Crystal record: LiAu2 (P-3m1)

LiAu2 was built from LiAg2 (P-3m1; itself made from Ag by substitution) by replacing Ag by Au.

How was it computed?
We optimised the atoms and lattice with plane-wave PBE in GPAW, keeping the symmetry. For comparison we relaxed it with the machine-learned potential PET-OMat-S and PBE+D3(BJ) (VASP).

Computing times, on virtual CPUs of a shared server
Method | k-points | One run
PBE (GPAW) | 16×16×6 | 48 s on 2 CPUs
PBE+D3(BJ) (VASP) | 16×16×6 | not given
r2SCAN (Quantum ESPRESSO) | 16×16×6 | not given
PET-OMat-S | n/a | under 1 s on 1 CPU
One run is the wall time to compute the 3-atom cell from scratch, at fixed geometry with those k-points, plus any analysis of its bands, orbitals and charges, which differs between methods.

The density of states is a broadened average over interpolated bands, and can be 20% or more from the value at the Fermi level itself. The Fermi velocity is from interpolated bands, which at times puts it 10 to 20% too low.

Where are the atoms?
The crystal is trigonal (P-3m1). Its primitive cell in POSCAR format:
LiAu2
1.0
1.4523 -2.5154 0
1.4523 2.5154 0
0 0 6.8844
Li Au
1 2
Direct
0 0 0
0.3333 0.6667 0.6904
0.6667 0.3333 0.3096

What does the calculation predict?
Property | PBE | PET-OMat-S | PBE+D3(BJ)
Formation energy (eV/atom) | −0.336 | −0.350 | −0.348
Volume per atom (Å³) | 16.77 | 16.49 | 15.66
Bulk modulus (GPa) | n/a | 89 | n/a
Density of states at E_F (states/eV per atom) | 0.26 | n/a | 0.25
Highest phonon at Γ (cm⁻¹) | 400 | 402 | n/a
Mean Fermi velocity (10⁵ m/s) | 11.7 | n/a | 12.0

It has no band gap in PBE, and the states at the Fermi level are mainly Au d and Au p.

What is known of its stability?
At 0 K, PBE finds no imaginary vibration at the zone centre.